Relaxed structures: In3As2Sb

The amount of Pb in In3As2Sb was varied, by putting it in place of one In atom (site 3 of 3) in cells of 48, 24 and 12 atoms. In each cell the atoms and the lattice relaxed.

In3As2Sb (Cmc21), relaxed in HSE06:
{"group": "Cmc2_1", "cell": {"a": 4.422, "b": 22.86, "c": 7.234}, "sites": [["As", "4a", 0, 0.2222, 0.1215], ["As", "4a", 0, 0.4433, 0.6264], ["In", "4a", 0, 0.1112, 0.0169], ["In", "4a", 0, 0.2268, 0.4903], ["In", "4a", 0, 0.4492, 0.992], ["Sb", "4a", 0, 0.1113, 0.6264]]}

Pb substituting for In (site 3 of 3) in In3As2Sb (Cmc21), 4.17% Pb, relaxed in r2SCAN (doubtful: the k-mesh, or the interpolation on it, may be too coarse):
48
Lattice="-8.8712 0.0048 7.2684 -8.874 0.0102 -7.2718 6.6641 -11.5141 0.0055" pbc="T T T"
As 0.001 -10.21 -4.557
Sb -8.868 -2.561 -4.556
Sb -4.439 -2.562 -4.553
As -4.422 -10.203 -4.541
As -2.226 -6.402 -4.524
As -6.649 -6.405 -4.412
In -2.206 -8.944 -3.756
In -6.646 -8.97 -3.736
In -11.083 -1.154 -3.575
In -6.655 -1.153 -3.573
In -8.886 -5.21 -3.544
In -4.416 -5.21 -3.541
Sb 2.239 -9.076 -0.954
Sb -11.074 -8.933 -0.923
Sb -6.64 -8.942 -0.9
Sb -2.198 -8.928 -0.92
As -8.859 -5.1 -0.87
As -4.449 -5.094 -0.868
As -13.204 -5.048 -0.928
As -0.105 -5.044 -0.927
As -15.523 -1.293 -0.924
As -11.077 -1.28 -0.925
As -6.66 -1.308 -0.924
As -2.226 -1.298 -0.926
In -8.875 -2.553 -0.124
In -13.293 -2.521 -0.119
In -4.439 -2.547 -0.117
In -0.01 -2.529 -0.118
Pb 2.213 -6.3 0.05
In -0.017 -10.371 0.081
In 4.482 -10.37 0.087
In -8.862 -10.346 0.063
In -4.41 -10.337 0.061
In -11.056 -6.283 0.074
In -6.653 -6.279 0.08
In -2.249 -6.278 0.077
As -4.423 -10.204 2.71
As 0.004 -10.209 2.726
As -2.207 -6.405 2.747
Sb -4.434 -2.551 2.714
Sb -8.875 -2.546 2.708
As -6.654 -6.388 2.764
In -6.647 -8.949 3.475
In -2.215 -8.949 3.512
In -8.89 -5.206 3.67
In -4.416 -5.214 3.673
In -6.656 -1.158 3.698
In -11.094 -1.148 3.691

Pb substituting for In (site 3 of 3) in In3As2Sb (Cmc21), 4.17% Pb, relaxed in PBEsol (doubtful: the k-mesh, or the interpolation on it, may be too coarse):
48
Lattice="-8.8354 0.0087 7.222 -8.8384 0.0118 -7.2256 6.6409 -11.4737 0.0038" pbc="T T T"
As -4.401 -10.165 -4.51
As 0.003 -10.172 -4.527
As -2.212 -6.376 -4.492
Sb -4.423 -2.551 -4.522
Sb -8.831 -2.548 -4.525
As -6.621 -6.377 -4.39
In -6.618 -8.935 -3.721
In -2.194 -8.91 -3.737
In -11.039 -1.148 -3.554
In -8.851 -5.186 -3.528
In -4.394 -5.188 -3.524
In -6.627 -1.146 -3.55
Sb 2.235 -9.046 -0.949
Sb -11.025 -8.893 -0.919
Sb -6.609 -8.902 -0.898
Sb -2.187 -8.892 -0.915
As -8.823 -5.079 -0.866
As -4.427 -5.075 -0.863
As -13.159 -5.029 -0.913
As -0.09 -5.032 -0.911
As -15.459 -1.279 -0.919
As -11.033 -1.276 -0.916
As -6.63 -1.299 -0.913
As -2.215 -1.295 -0.918
In -13.244 -2.506 -0.119
In -8.838 -2.542 -0.126
In -4.419 -2.538 -0.117
In -0.004 -2.519 -0.12
Pb 2.208 -6.288 0.047
In -8.822 -10.302 0.057
In -4.39 -10.299 0.055
In -0.016 -10.33 0.078
In 4.473 -10.335 0.085
In -11.012 -6.257 0.073
In -6.624 -6.252 0.074
In -2.237 -6.256 0.076
As -4.405 -10.165 2.693
As 0.004 -10.17 2.711
As -6.626 -6.359 2.744
As -2.2 -6.378 2.733
Sb -8.841 -2.537 2.693
Sb -4.416 -2.543 2.701
In -6.618 -8.909 3.444
In -2.206 -8.913 3.485
In -8.849 -5.185 3.649
In -4.402 -5.195 3.651
In -6.629 -1.152 3.668
In -11.05 -1.14 3.665

Pb substituting for In (site 3 of 3) in In3As2Sb (Cmc21), 4.17% Pb, relaxed in HSE06 (doubtful: the k-mesh, or the interpolation on it, may be too coarse):
48
Lattice="-8.8674 0.0128 7.2569 -8.8707 0.018 -7.2609 6.6718 -11.5274 0.0056" pbc="T T T"
As -4.414 -10.207 -4.532
As 0.008 -10.218 -4.547
As -2.218 -6.403 -4.516
Sb -8.863 -2.552 -4.548
Sb -4.435 -2.558 -4.546
As -6.641 -6.402 -4.413
In -6.635 -8.967 -3.73
In -2.196 -8.946 -3.749
In -11.074 -1.145 -3.571
In -6.647 -1.149 -3.568
In -8.875 -5.201 -3.545
In -4.407 -5.206 -3.541
Sb 2.248 -9.082 -0.95
Sb -11.063 -8.929 -0.92
Sb -6.63 -8.941 -0.897
Sb -2.19 -8.932 -0.917
As -8.851 -5.095 -0.871
As -4.442 -5.093 -0.868
As -0.089 -5.053 -0.918
As -13.203 -5.044 -0.92
As -15.515 -1.276 -0.921
As -11.07 -1.271 -0.921
As -6.654 -1.3 -0.919
As -2.222 -1.298 -0.922
In -13.289 -2.512 -0.12
In -8.871 -2.549 -0.124
In -4.437 -2.547 -0.115
In -0.008 -2.533 -0.119
Pb 2.216 -6.315 0.047
In -0.01 -10.375 0.078
In 4.486 -10.382 0.085
In -8.854 -10.342 0.061
In -4.404 -10.339 0.059
In -11.05 -6.279 0.07
In -6.647 -6.279 0.075
In -2.244 -6.282 0.073
As -4.414 -10.208 2.709
As 0.012 -10.217 2.724
As -2.202 -6.406 2.743
Sb -8.87 -2.54 2.706
Sb -4.43 -2.549 2.713
As -6.646 -6.386 2.759
In -2.203 -8.951 3.507
In -6.634 -8.947 3.468
In -8.878 -5.198 3.664
In -4.408 -5.211 3.666
In -6.648 -1.155 3.69
In -11.085 -1.14 3.684

Pb substituting for In (site 3 of 3) in In3As2Sb (Cmc21), 8.33% Pb, relaxed in r2SCAN:
24
Lattice="-4.4657 -0.0223 7.2866 -4.4586 0.0128 -7.2823 -2.2433 -11.5098 0.0288" pbc="T T T"
Sb -4.455 -2.548 -4.568
As -6.695 -6.385 -4.468
In -6.703 -8.952 -3.754
In -4.44 -5.2 -3.575
In -6.689 -1.169 -3.578
Sb -6.726 -9.052 -0.921
As -9.072 -5.07 -0.913
As -4.326 -5.059 -0.909
As -6.696 -1.344 -0.924
As -2.224 -1.269 -0.922
In -8.946 -2.549 -0.119
In -4.433 -2.53 -0.118
Pb -6.702 -6.25 0.032
In -8.956 -10.402 0.108
In -4.463 -10.339 0.108
In -2.232 -6.311 0.138
Sb -4.469 -2.562 2.718
As -8.935 -10.22 2.755
As -4.475 -10.221 2.759
As -6.704 -6.451 2.84
In -6.704 -8.996 3.571
In -4.495 -5.22 3.701
In -6.698 -1.17 3.711
Sb -6.7 -8.977 6.413

Pb substituting for In (site 3 of 3) in In3As2Sb (Cmc21), 8.33% Pb, relaxed in PBEsol:
24
Lattice="-4.4481 -0.0219 7.2439 -4.4394 0.0102 -7.2387 -2.237 -11.4582 0.0266" pbc="T T T"
Sb -4.434 -2.537 -4.54
As -6.669 -6.354 -4.437
In -6.678 -8.91 -3.736
In -4.424 -5.175 -3.554
In -6.659 -1.164 -3.559
Sb -6.704 -9.019 -0.916
As -9.03 -5.058 -0.904
As -4.317 -5.044 -0.898
As -6.667 -1.34 -0.917
As -2.214 -1.269 -0.912
In -8.904 -2.544 -0.121
In -4.417 -2.521 -0.118
Pb -6.675 -6.233 0.027
In -8.927 -10.358 0.108
In -4.444 -10.293 0.102
In -2.225 -6.286 0.14
As -8.902 -10.172 2.742
As -4.458 -10.172 2.741
Sb -4.451 -2.548 2.706
As -6.68 -6.417 2.817
In -6.678 -8.953 3.542
In -4.479 -5.194 3.676
In -6.671 -1.165 3.691
Sb -6.675 -8.934 6.371

Pb substituting for In (site 3 of 3) in In3As2Sb (Cmc21), 8.33% Pb, relaxed in HSE06:
24
Lattice="-4.4606 -0.021 7.2812 -4.455 0.0137 -7.2778 -2.2383 -11.5061 0.0282" pbc="T T T"
Sb -4.454 -2.544 -4.568
As -6.688 -6.381 -4.477
In -6.695 -8.947 -3.756
In -4.438 -5.192 -3.575
In -6.684 -1.166 -3.573
Sb -6.713 -9.041 -0.925
As -9.044 -5.075 -0.911
As -4.329 -5.061 -0.911
As -6.689 -1.339 -0.919
As -2.225 -1.273 -0.922
In -8.938 -2.55 -0.123
In -4.431 -2.534 -0.12
Pb -6.688 -6.251 0.044
In -8.937 -10.391 0.103
In -4.464 -10.338 0.105
In -2.227 -6.309 0.119
Sb -4.464 -2.559 2.716
As -8.921 -10.216 2.751
As -4.473 -10.217 2.757
As -6.695 -6.442 2.848
In -6.696 -8.987 3.58
In -4.487 -5.213 3.701
In -6.693 -1.171 3.706
Sb -6.693 -8.98 6.416

Pb substituting for In (site 3 of 3) in In3As2Sb (Cmc21), 16.7% Pb, relaxed in r2SCAN:
12
Lattice="4.4673 0 0 0 -0.021 7.3716 2.2337 -11.5577 0.0332" pbc="T T T"
In 4.467 -10.43 0.115
Pb 2.234 -6.312 0.108
Sb 4.467 -2.562 2.728
As 4.467 -10.266 2.773
As 2.234 -6.457 2.96
In 2.234 -9.041 3.602
In 2.234 -1.177 3.746
In 4.467 -5.211 3.762
Sb 2.234 -9.13 6.435
As 4.467 -5.035 6.404
As 2.234 -1.324 6.414
In 4.467 -2.532 7.247

Pb substituting for In (site 3 of 3) in In3As2Sb (Cmc21), 16.7% Pb, relaxed in PBEsol:
12
Lattice="4.4461 0 0 0 -0.0134 7.3212 2.223 -11.512 0.0213" pbc="T T T"
In 4.446 -10.392 0.104
Pb 2.223 -6.302 0.095
As 4.446 -10.218 2.746
Sb 4.446 -2.544 2.717
As 2.223 -6.422 2.923
In 2.223 -8.996 3.557
In 4.446 -5.184 3.727
In 2.223 -1.162 3.722
Sb 2.223 -9.092 6.376
As 4.446 -5.013 6.363
As 2.223 -1.314 6.375
In 4.446 -2.518 7.203

Pb substituting for In (site 3 of 3) in In3As2Sb (Cmc21), 16.7% Pb, relaxed in HSE06:
12
Lattice="4.4784 0 0 0 -0.0239 7.3491 2.2392 -11.5424 0.0377" pbc="T T T"
In 4.478 -10.415 0.118
Pb 2.239 -6.305 0.1
Sb 4.478 -2.552 2.723
As 4.478 -10.248 2.775
As 2.239 -6.44 2.939
In 2.239 -9.022 3.595
In 4.478 -5.2 3.749
In 2.239 -1.177 3.734
Sb 2.239 -9.12 6.428
As 4.478 -5.052 6.398
As 2.239 -1.332 6.4
In 4.478 -2.541 7.223
